Relaxed structures: Ir2PtNiSi4

In Ir2PtNiSi4, every Si atom was replaced by Al or Ge. Each began in the structure of Ir2PtNiSi4, and the atoms and the lattice relaxed within its symmetry.

Ir2PtNiAl4 (Pm), held on the lattice of Ir2PtNiSi4, relaxed in PBE (VASP):
{"group": "Pm", "cell": {"a": 5.378, "b": 3.513, "c": 6.015, "beta": 90.11}, "sites": [["Al", "1a", 0.1625, 0, 0.4248], ["Al", "1a", 0.678, 0, 0.0717], ["Al", "1b", 0.3166, 0.5, 0.9062], ["Al", "1b", 0.8364, 0.5, 0.604], ["Ir", "1a", 0.5225, 0, 0.687], ["Ir", "1b", 0.9794, 0.5, 0.1896], ["Ni", "1a", 0.0233, 0, 0.8127], ["Pt", "1b", 0.4813, 0.5, 0.3039]]}
